Tetragonal CoPt2Fe from first principles

CoPt2Fe was modelled from CoPt2Ni (I-4m2; itself made from Ni by substitution) by replacing Ni by Fe.

How was it computed?
We optimised the atoms and lattice with plane-wave PBEsol in VASP, keeping the symmetry.

Computing times, on virtual CPUs of a shared server
Method | k-points | One run
PBEsol (VASP) | 14×14×14 | 2.9 min on 4 CPUs
One run is the wall time to compute the 4-atom cell from scratch, at fixed geometry with those k-points, plus any analysis of its bands, orbitals and charges, which differs between methods.

The plasma energy is the unscreened one, from the bands' slopes on the Fermi surface, which was sampled on a fine grid of its own, and not on the k-mesh. It is not the plasmon's energy, which is shifted by transitions between bands. Among metals that have been measured, Drude fits to optical data mostly come within 10% of such values for simple and noble metals. They are up to about 40% lower for transition metals and their compounds, and lower still for strongly correlated ones. The mean over directions is a root mean square. Spin-orbit coupling can matter with Pt: in tests on metals with 5d elements, it lowered the plasma energy by 5% typically and 17% at most. Bulk CoPt2Fe was computed with parallel spins. At its relaxed geometry under PBEsol, the lower of two antiparallel starts ends about 85 meV per magnetic atom higher, and no other order was tried.

Where are the atoms?
Tetragonal, I-4m2 (No. 119), with a = 3.739 Å, c = 7.538 Å
Co 2a (0, 0, 0)
Fe 2d (1/2, 0, 1/4)
Pt 2b (0, 0, 1/2), 2c (0, 1/2, 1/4)

What does the calculation predict?
Property | PBEsol
Formation energy (eV/atom) | −0.117
Spin moment per atom (μB) | 1.33
Volume per atom (Å³) | 13.17
Drude plasma energy (mean over directions), in eV | 5.00

It has no band gap in PBEsol, and the states at the Fermi level are mainly Co d, Pt d and Fe d.